Computed properties of GeSi9C2 (Pmm2)

The starting structure is that of Si (Fd-3m), with 1/6 of the Si replaced by C and 1/12 of the Si replaced by Ge in one ordered arrangement.

Method
Our DFT code relaxed the cell in r2SCAN, with our DFT code's soft PAW datasets, plane waves to 500 eV, Gaussian smearing of 0.1 eV. That geometry also served for MS0 (VASP). A copy was also relaxed with the machine-learned potential PET-MAD-S 1.6.

Computing times, on virtual CPUs of a shared Intel Xeon server
Method | k-points | One run
r2SCAN (our DFT code) | 8×8×2 | 2.2 min on 2 CPUs
revTPSS (VASP) | 8×8×2 | not given
MS0 (VASP) | 8×8×2 | not given
HSEsol (our DFT code) | 8×8×2 | 3.4 min on 4 CPUs
HSE06 (our DFT code) | 8×8×2 | 2.8 min on 6 CPUs
PET-MAD-S 1.6 | n/a | under 1 s on 1 CPU
One run is the wall time to compute the 12-atom cell from scratch, at fixed geometry with those k-points, plus any analysis of its bands, orbitals and charges, which differs between methods.

The formation energy's elemental references include diamond-cubic C. MS0 is the first meta-GGA “made simple”. MS0 typically makes a semiconductor's gap 0.6 eV too narrow.

Structure
{"space_group": "Pmm2 (No. 25)", "abc_angstrom": [3.603, 3.604, 15.294], "angles": [90, 90, 90], "sites": [["C", "1d", 0.5, 0.5, 0.6424], ["C", "1a", 0, 0, 0.5234], ["Si", "1c", 0.5, 0, 0.7077], ["Si", "1a", 0, 0, 0.8015], ["Si", "1b", 0, 0.5, 0.5829], ["Si", "1c", 0.5, 0, 0.458], ["Si", "1b", 0, 0.5, 0.2717], ["Si", "1d", 0.5, 0.5, 0.3644], ["Si", "1c", 0.5, 0, 0.0858], ["Si", "1a", 0, 0, 0.1786], ["Si", "1b", 0, 0.5, 0.8937], ["Ge", "1d", 0.5, 0.5, 0.9898]]}

Properties
Method | Band gap (eV) | Formation energy (eV/atom) | Volume per atom (Å³) | Bulk modulus (GPa)
r2SCAN | 0.00 | 0.199 | 16.55 | n/a
PET-MAD-S 1.6 | n/a | 0.194 | 16.47 | 116
MS0 | 0.26 | n/a | n/a | n/a

It has no band gap in r2SCAN. The tight-binding model GFN1-xTB disagrees on the volume per atom, giving 17.94 Å³.

Stability
At 0 K, r2SCAN finds no imaginary vibration at the zone centre. In r2SCAN it is unstable against its elements.